Relaxed structures: ZnMoO4

Superlattices of ZnMoO4 and MnMoO4 were built with (001) interfaces. Each has n planes of Zn and then n of Mn, and n was varied. Each stands free: its atoms and lattice relaxed, so the two kinds of layer share one in-plane lattice. The two pure crystals are given unstrained, in the same structure.

ZnMoO4 (P2/c), relaxed in r2SCAN (VASP):
{"group": "P2/c", "cell": {"a": 4.685, "b": 5.742, "c": 4.879, "beta": 90.14}, "sites": [["Mo", "2f", 0.5, 0.3105, 0.25], ["O", "4g", 0.2443, 0.1228, 0.0949], ["O", "4g", 0.2828, 0.3946, 0.5603], ["Zn", "2e", 0, 0.1871, 0.75]]}

MnZnMo2O8 (P2), 1 + 1 superlattice, spin-polarized, relaxed in PBEsol (Quantum ESPRESSO):
{"group": "P2", "cell": {"a": 4.664, "b": 5.679, "c": 4.898, "beta": 90.4}, "sites": [["Mn", "1a", 0, 0.174, 0], ["Mo", "1c", 0.5, 0.6847, 0], ["Mo", "1d", 0.5, 0.3176, 0.5], ["O", "2e", 0.2407, 0.1243, 0.3453], ["O", "2e", 0.2415, 0.8799, 0.848], ["O", "2e", 0.2799, 0.393, 0.8145], ["O", "2e", 0.283, 0.6067, 0.3127], ["Zn", "1b", 0, 0.8159, 0.5]]}

MnZnMo2O8 (P-1), 2 + 2 superlattice, spin-polarized, relaxed in PBEsol (Quantum ESPRESSO):
{"group": "P-1", "cell": {"a": 4.665, "b": 5.687, "c": 9.792, "alpha": 90.0, "beta": 90.45, "gamma": 90.1}, "sites": [["Mn", "2i", 0.0003, 0.8242, 0.6266], ["Mo", "2i", 0.4999, 0.6836, 0.3746], ["Mo", "2i", 0.5, 0.3159, 0.1245], ["O", "2i", 0.2397, 0.122, 0.5481], ["O", "2i", 0.2412, 0.8793, 0.2987], ["O", "2i", 0.242, 0.1225, 0.0483], ["O", "2i", 0.2422, 0.8758, 0.7976], ["O", "2i", 0.2805, 0.3932, 0.2817], ["O", "2i", 0.2807, 0.6081, 0.5319], ["O", "2i", 0.2822, 0.6048, 0.031], ["O", "2i", 0.2826, 0.3929, 0.7814], ["Zn", "2i", 0.0012, 0.8158, 0.1235]]}
